Relaxed structures: ZrTiTa2Si8

In ZrTiTa2Si8, one Ta atom in 6 was replaced by V or Nb. All runs used one cell of 36 atoms, in which the atoms and the lattice relaxed.

ZrTiTa2Si8 (C2), relaxed in r2SCAN:
{"group": "C2", "cell": {"a": 3.576, "b": 14.134, "c": 7.192, "beta": 90.03}, "sites": [["Si", "2a", 0, 0.4422, 0], ["Si", "2a", 0, 0.7478, 0], ["Si", "2b", 0, 0.4439, 0.5], ["Si", "2b", 0, 0.754, 0.5], ["Si", "4c", 0, 0.5559, 0.2412], ["Si", "4c", 0.0001, 0.2507, 0.7538], ["Ta", "4c", 0.0001, 0.8927, 0.752], ["Ti", "2a", 0, 0.1082, 0], ["Zr", "2b", 0, 0.1053, 0.5]]}

ZrTiTa2Si8 (C2), relaxed in PBEsol:
{"group": "C2", "cell": {"a": 3.571, "b": 13.896, "c": 7.19, "beta": 90.04}, "sites": [["Si", "2a", 0, 0.4416, 0], ["Si", "2a", 0, 0.747, 0], ["Si", "2b", 0, 0.4423, 0.5], ["Si", "2b", 0, 0.7537, 0.5], ["Si", "4c", 0, 0.5589, 0.2412], ["Si", "4c", 0.0001, 0.2499, 0.7539], ["Ta", "4c", 0.0001, 0.8938, 0.7531], ["Ti", "2a", 0, 0.1062, 0], ["Zr", "2b", 0, 0.1038, 0.5]]}

ZrTiTa2Si8 (C2), relaxed in HSE06:
{"group": "C2", "cell": {"a": 3.574, "b": 14.056, "c": 7.178, "beta": 90.04}, "sites": [["Si", "2a", 0, 0.4419, 0], ["Si", "2a", 0, 0.7471, 0], ["Si", "2b", 0, 0.4434, 0.5], ["Si", "2b", 0, 0.7535, 0.5], ["Si", "4c", 0, 0.5577, 0.241], ["Si", "4c", 0.0001, 0.2503, 0.7538], ["Ta", "4c", 0.0001, 0.8927, 0.7523], ["Ti", "2a", 0, 0.1077, 0], ["Zr", "2b", 0, 0.105, 0.5]]}

ZrTiTa2Si8 (C2), relaxed in HSEsol:
{"group": "C2", "cell": {"a": 3.554, "b": 13.908, "c": 7.153, "beta": 90.06}, "sites": [["Si", "2a", 0, 0.4419, 0], ["Si", "2a", 0, 0.7469, 0], ["Si", "2b", 0, 0.443, 0.5], ["Si", "2b", 0, 0.7535, 0.5], ["Si", "4c", 0, 0.5584, 0.759], ["Si", "4c", 0.0002, 0.2501, 0.7539], ["Ta", "4c", 0.0001, 0.8933, 0.7527], ["Ti", "2a", 0, 0.1069, 0], ["Zr", "2b", 0, 0.1045, 0.5]]}

V substituting for Ta in ZrTiTa2Si8 (C2), 1 in 6, relaxed in r2SCAN:
36
Lattice="7.1814 3.5643 -0.0021 0.0001 -5.3507 7.0279 0.0042 -5.3508 -7.028" pbc="T T T"
Ti 7.177 -1.79 -5.506
Si 1.772 -5.352 -3.509
Si 5.417 -5.329 -3.468
Si 7.173 -3.569 -3.518
Si 5.412 -1.809 -3.468
Si 7.176 -0.006 -3.545
Si 3.612 -3.569 -3.423
V 5.409 -3.569 -1.558
Ta 1.801 -7.129 -1.499
Ta 1.771 -3.577 -1.495
Ta 5.407 -0.004 -1.493
Si 7.161 -5.301 -0.86
Si 7.15 -1.843 -0.862
Si 3.625 -5.307 -0.824
Si 3.613 -1.826 -0.821
Si 7.18 1.782 -0.794
Si 1.731 -5.351 0.741
Si 1.724 -8.919 0.774
Si 5.455 -5.336 0.759
Si 1.744 -1.785 0.787
Si 5.45 -1.804 0.76
Si 5.449 1.783 0.81
Ti 0.003 -7.133 1.509
Zr 3.596 -7.132 1.484
Zr 3.59 -3.572 1.475
Zr 3.6 -0.002 1.482
Ti 7.176 -0.001 1.523
Si 1.764 -7.136 3.526
Si 1.773 -3.566 3.525
Si 5.415 -3.57 3.525
Si 7.181 -1.784 3.487
Si 3.591 -5.353 3.579
Si 3.6 -1.784 3.572
Ta 1.777 -5.348 5.542
Ta 5.401 -1.784 5.536
Si 3.595 -3.571 6.254

V substituting for Ta in ZrTiTa2Si8 (C2), 1 in 6, relaxed in PBEsol:
36
Lattice="7.1836 3.5602 -0.0021 -0.0002 -5.344 6.9032 0.0039 -5.3443 -6.9035" pbc="T T T"
Ti 7.178 -1.786 -5.436
Si 1.769 -5.344 -3.456
Si 7.178 -3.565 -3.462
Si 7.175 -0.005 -3.496
Si 5.421 -5.321 -3.414
Si 3.614 -3.564 -3.352
Si 5.415 -1.808 -3.414
Ta 1.801 -7.119 -1.456
Ta 1.746 -3.572 -1.453
V 5.441 -3.566 -1.508
Ta 5.415 0 -1.451
Si 7.164 -5.297 -0.856
Si 7.15 -1.84 -0.855
Si 3.63 -5.292 -0.839
Si 3.617 -1.831 -0.836
Si 7.178 1.783 -0.786
Si 1.725 -8.908 0.803
Si 1.732 -5.344 0.767
Si 5.454 -5.331 0.782
Si 1.744 -1.782 0.813
Si 5.449 -1.799 0.785
Si 5.449 1.781 0.844
Zr 3.596 -7.123 1.44
Zr 3.591 -3.568 1.425
Ti 7.183 -3.564 1.45
Zr 3.6 -0.001 1.438
Ti 7.179 -0.001 1.468
Si 5.417 -3.565 3.449
Si 7.182 -1.782 3.414
Si 1.761 -7.129 3.452
Si 3.591 -5.347 3.511
Si 1.772 -3.562 3.451
Si 3.602 -1.781 3.502
Ta 1.77 -5.344 5.46
Ta 5.408 -1.785 5.453
Si 3.597 -3.568 6.119

V substituting for Ta in ZrTiTa2Si8 (C2), 1 in 6, relaxed in HSE06:
36
Lattice="7.1654 3.5598 -0.0025 0.0004 -5.3453 6.9882 0.005 -5.345 -6.9879" pbc="T T T"
Ti 7.16 -1.787 -5.48
Si 1.768 -5.347 -3.496
Si 5.406 -5.321 -3.451
Si 7.157 -3.566 -3.509
Si 5.401 -1.81 -3.452
Si 7.162 -0.007 -3.536
Si 3.607 -3.565 -3.412
V 5.4 -3.565 -1.554
Ta 1.795 -7.121 -1.493
Ta 1.771 -3.574 -1.488
Ta 5.399 -0.006 -1.487
Si 7.141 -5.29 -0.863
Si 7.132 -1.847 -0.864
Si 3.622 -5.299 -0.828
Si 3.608 -1.826 -0.825
Si 7.165 1.78 -0.788
Si 1.72 -8.908 0.793
Si 1.726 -5.346 0.758
Si 5.446 -5.331 0.783
Si 1.738 -1.784 0.811
Si 5.44 -1.802 0.782
Si 5.438 1.78 0.836
Ti 0.004 -7.126 1.492
Zr 3.588 -7.124 1.474
Zr 3.581 -3.569 1.463
Zr 3.593 -0.002 1.47
Ti 7.159 -0.003 1.512
Si 1.76 -7.128 3.5
Si 1.771 -3.565 3.5
Si 5.403 -3.567 3.498
Si 3.593 -1.782 3.542
Si 7.165 -1.783 3.457
Si 3.583 -5.348 3.551
Ta 1.772 -5.343 5.513
Ta 5.389 -1.783 5.503
Si 3.588 -3.568 6.215

V substituting for Ta in ZrTiTa2Si8 (C2), 1 in 6, relaxed in HSEsol:
36
Lattice="7.1402 3.5385 -0.0025 0.0002 -5.3131 6.9174 0.0051 -5.313 -6.9174" pbc="T T T"
Ti 7.135 -1.777 -5.437
Si 1.761 -5.315 -3.465
Si 7.132 -3.544 -3.475
Si 7.135 -0.008 -3.504
Si 5.388 -5.289 -3.42
Si 3.595 -3.544 -3.375
Si 5.383 -1.799 -3.421
Ta 1.789 -7.078 -1.471
Ta 1.758 -3.555 -1.467
V 5.387 -3.543 -1.529
Ta 5.382 -0.006 -1.465
Si 7.116 -5.257 -0.854
Si 7.106 -1.838 -0.855
Si 3.61 -5.266 -0.825
Si 3.595 -1.817 -0.822
Si 7.139 1.769 -0.781
Si 1.714 -8.855 0.795
Si 1.72 -5.313 0.76
Si 5.426 -5.299 0.784
Si 1.732 -1.774 0.812
Si 5.42 -1.792 0.784
Si 5.419 1.77 0.837
Zr 3.569 -3.548 1.44
Zr 3.58 -0.002 1.447
Zr 3.576 -7.081 1.451
Ti 7.142 -3.545 1.462
Ti 7.134 -0.003 1.484
Si 7.139 -1.772 3.419
Si 1.752 -7.086 3.462
Si 3.57 -5.316 3.516
Si 1.764 -3.543 3.461
Si 5.385 -3.545 3.459
Si 3.581 -1.771 3.506
Ta 1.762 -5.31 5.464
Ta 5.374 -1.771 5.454
Si 3.575 -3.547 6.146

Nb substituting for Ta in ZrTiTa2Si8 (C2), 1 in 6, relaxed in r2SCAN:
36
Lattice="7.1919 3.5743 -0.0001 0.0016 -5.3648 7.0695 0.0018 -5.3648 -7.0695" pbc="T T T"
Ti 7.193 -1.792 -5.542
Si 0.004 -7.153 -3.569
Si 0.001 -3.577 -3.565
Si 1.773 -5.366 -3.526
Si 3.594 -3.578 -3.482
Si 5.422 -1.788 -3.529
Ta 1.786 -7.153 -1.515
Ta 1.787 -3.577 -1.515
Nb 5.41 -3.578 -1.521
Ta 5.409 -0.007 -1.514
Si 0.003 -8.939 -0.816
Si 0.002 -5.367 -0.816
Si 3.597 -5.364 -0.791
Si 0 -1.788 -0.817
Si 3.596 -1.791 -0.791
Si 1.738 -8.943 0.788
Si 1.737 -5.365 0.788
Si 5.46 -5.368 0.792
Si 1.735 -1.788 0.789
Si 5.459 -1.789 0.792
Si 5.457 1.787 0.789
Ti 0.001 -7.154 1.53
Zr 3.597 -7.156 1.488
Ti 0.001 -3.575 1.529
Zr 3.597 -3.577 1.492
Zr 3.597 0 1.488
Si 1.773 -7.154 3.544
Si 0.001 -5.364 3.504
Si 1.774 -3.577 3.546
Si 5.423 -3.578 3.548
Si 5.422 -0.003 3.541
Si 3.599 -5.367 3.591
Si 3.597 -1.788 3.592
Ta 1.785 -5.366 5.554
Ta 5.41 -1.784 5.555
Si 3.598 -3.578 6.276

Nb substituting for Ta in ZrTiTa2Si8 (C2), 1 in 6, relaxed in PBEsol:
36
Lattice="7.1914 3.5678 -0.0002 0.0015 -5.3551 6.9487 0.0019 -5.3551 -6.9487" pbc="T T T"
Ti 7.192 -1.788 -5.474
Si 0.003 -7.14 -3.518
Si 1.771 -5.356 -3.477
Si 0.001 -3.571 -3.514
Si 5.424 -1.786 -3.479
Si 3.595 -3.572 -3.426
Ta 1.777 -7.14 -1.474
Ta 1.779 -3.572 -1.474
Nb 5.418 -3.571 -1.481
Ta 5.419 -0.007 -1.473
Si 0.001 -5.359 -0.811
Si 3.598 -5.354 -0.801
Si 7.193 -5.353 -0.81
Si 0.001 -1.786 -0.81
Si 3.596 -1.788 -0.8
Si 1.738 -8.927 0.816
Si 1.737 -5.355 0.814
Si 5.459 -5.357 0.819
Si 1.736 -1.785 0.818
Si 5.458 -1.786 0.818
Si 5.456 1.784 0.817
Zr 3.597 -7.142 1.442
Zr 3.597 -3.571 1.446
Zr 3.597 0 1.442
Ti 0.002 -7.141 1.478
Ti 0.001 -3.568 1.476
Si 0.001 -5.354 3.433
Si 1.771 -7.141 3.473
Si 3.598 -5.357 3.527
Si 1.771 -3.57 3.474
Si 5.424 -3.572 3.476
Si 3.597 -1.785 3.527
Si 5.424 -0.002 3.471
Ta 1.775 -5.356 5.475
Ta 5.419 -1.781 5.476
Si 3.598 -3.571 6.147

Nb substituting for Ta in ZrTiTa2Si8 (C2), 1 in 6, relaxed in HSE06:
36
Lattice="7.1775 3.5712 -0.0002 0.002 -5.3612 7.0246 0.0024 -5.3612 -7.0245" pbc="T T T"
Ti 7.179 -1.791 -5.514
Si 0.004 -7.148 -3.554
Si 7.178 -0.004 -3.551
Si 1.77 -5.362 -3.509
Si 3.589 -3.576 -3.466
Si 5.412 -1.789 -3.509
Ta 1.783 -7.148 -1.505
Ta 1.782 -3.575 -1.504
Nb 5.402 -3.576 -1.513
Ta 5.4 -0.008 -1.504
Si 3.593 -5.358 -0.797
Si 7.18 -5.359 -0.82
Si 3.591 -1.793 -0.796
Si 7.178 -1.795 -0.82
Si 7.177 1.784 -0.815
Si 1.734 -8.937 0.808
Si 1.732 -5.361 0.806
Si 5.451 -5.363 0.81
Si 1.731 -1.788 0.81
Si 5.45 -1.79 0.811
Si 5.448 1.785 0.813
Zr 3.591 -7.15 1.474
Ti 0.001 -3.572 1.513
Zr 3.591 -3.575 1.478
Ti 7.179 -3.578 1.513
Zr 3.59 -0.001 1.474
Si 1.769 -7.15 3.516
Si 0.002 -5.36 3.473
Si 1.771 -3.575 3.518
Si 5.413 -3.576 3.52
Si 5.412 -0.002 3.516
Si 3.592 -5.364 3.561
Si 3.591 -1.787 3.562
Ta 1.782 -5.363 5.521
Ta 5.4 -1.783 5.521
Si 3.591 -3.576 6.229

Nb substituting for Ta in ZrTiTa2Si8 (C2), 1 in 6, relaxed in HSEsol:
36
Lattice="7.1512 3.5503 -0.0002 0.0024 -5.3307 6.9542 0.0028 -5.3307 -6.9542" pbc="T T T"
Ti 7.153 -1.782 -5.47
Si 0.005 -7.107 -3.522
Si 1.763 -5.332 -3.478
Si 5.394 -1.779 -3.478
Si 7.152 -0.005 -3.519
Si 3.576 -3.556 -3.431
Ta 1.775 -7.107 -1.483
Ta 1.773 -3.556 -1.482
Nb 5.386 -3.556 -1.49
Ta 5.382 -0.009 -1.482
Si 3.58 -5.327 -0.793
Si 7.155 -5.329 -0.811
Si 3.578 -1.783 -0.792
Si 7.152 -1.785 -0.811
Si 7.151 1.773 -0.807
Si 1.728 -8.886 0.81
Si 1.727 -5.331 0.808
Si 5.432 -5.333 0.812
Si 1.725 -1.778 0.812
Si 5.43 -1.78 0.813
Si 5.427 1.775 0.815
Zr 3.579 -7.11 1.451
Ti 0.002 -3.552 1.487
Zr 3.578 -3.555 1.456
Ti 7.154 -3.558 1.487
Zr 3.577 -0.001 1.451
Si 0.002 -5.33 3.435
Si 1.763 -7.109 3.478
Si 3.579 -5.334 3.525
Si 1.764 -3.555 3.48
Si 5.394 -3.556 3.481
Si 3.578 -1.777 3.526
Si 5.393 -0.002 3.476
Ta 1.773 -5.333 5.472
Ta 5.383 -1.773 5.473
Si 3.578 -3.556 6.162
